WMoRuCo5 (P1)

WMoRuCo5 was derived from WMoRuCo5 (Amm2; itself made from WCo3 by substitution) by rearranging the Mo and W atoms into a pattern of space group P1.

Our DFT code relaxed the cell in r2SCAN, with our DFT code's soft PAW datasets, plane waves to 500 eV, Gaussian smearing of 0.1 eV. That geometry also served for the hybrid HSE06 (our DFT code).

Computing times, on virtual CPUs of a shared AMD EPYC server
Method | k-points | One run
r2SCAN (our DFT code) | 5×5×5 | 3.6 min on 4 CPUs
r2SCAN (VASP) | 5×5×5 | not given
r2SCAN (our DFT code, second run) | 5×5×5 | 2.7 min on 4 CPUs
HSE06 (our DFT code) | 5×5×5 | 5.5 min on 16 CPUs
HISS (our DFT code) | 5×5×5 | 9.8 min on 16 CPUs
One run is the wall time to compute the 24-atom cell from scratch, at fixed geometry with those k-points, plus any analysis of its bands, orbitals and charges, which differs between methods.

The properties listed below are for a state with no moment on Co. HSE06 tends to make a metal's bands too wide and its moments too large, so a GGA is often nearer to measurement. The density of states is a broadened average over interpolated bands, and can be 20% or more from the value at the Fermi level itself. The k-mesh alone can make changes of about 3% in the density of states, so its trend here is hardly resolved.

The crystal is triclinic (P1). Its primitive cell in fractional coordinates:
a, b, c = 6.57, 6.576, 6.576 Å; α, β, γ = 94.75°, 85.16°, 94.84°
Co 0.0009 0.672 0.1706
Co 0.3346 0.3382 0.5042
Co 0.6675 0.0053 0.8377
Co 0.6658 0.5039 0.3389
Co 0.9991 0.1712 0.6718
Co 0.3321 0.8374 0.0049
Co 0.1716 0.6675 0.4956
Co 0.5052 0.3341 0.8289
Co 0.8387 0.0007 0.1624
Co 0.8281 0.4957 0.6675
Co 0.1614 0.1622 0.0007
Co 0.495 0.829 0.334
Co 0.8333 0.3283 0.9951
Co 0.1669 0.9948 0.3281
Co 0.4998 0.6616 0.6615
Mo 0.9998 0.3314 0.332
Mo 0.3335 0.9981 0.6644
Mo 0.8336 0.8283 0.4947
W 0.6667 0.665 0.9982
W 0.1668 0.4948 0.8282
W 0.4997 0.1616 0.1618
Ru 0 0.8402 0.8387
Ru 0.3329 0.5062 0.1735
Ru 0.6671 0.1725 0.5067

Property | Method and value
Formation energy (eV/atom) | r2SCAN gives 0.112
Volume per atom (Å³) | r2SCAN gives 11.72
Density of states within 0.4 eV of E_F (states/eV per atom) | r2SCAN gives 0.84, HSE06 gives 0.48

It has no band gap in r2SCAN, and the states at the Fermi level are mainly Co d. It has none in HSE06 or HISS either. PBEsol in our DFT code disagrees on the formation energy, giving −0.093 eV/atom. The machine-learned potential PET-OMat-S disagrees on the formation energy, giving −0.061 eV/atom.

At 0 K, the machine-learned potential PET-OMat-S finds no imaginary vibration at the zone centre. In r2SCAN it is unstable against its elements.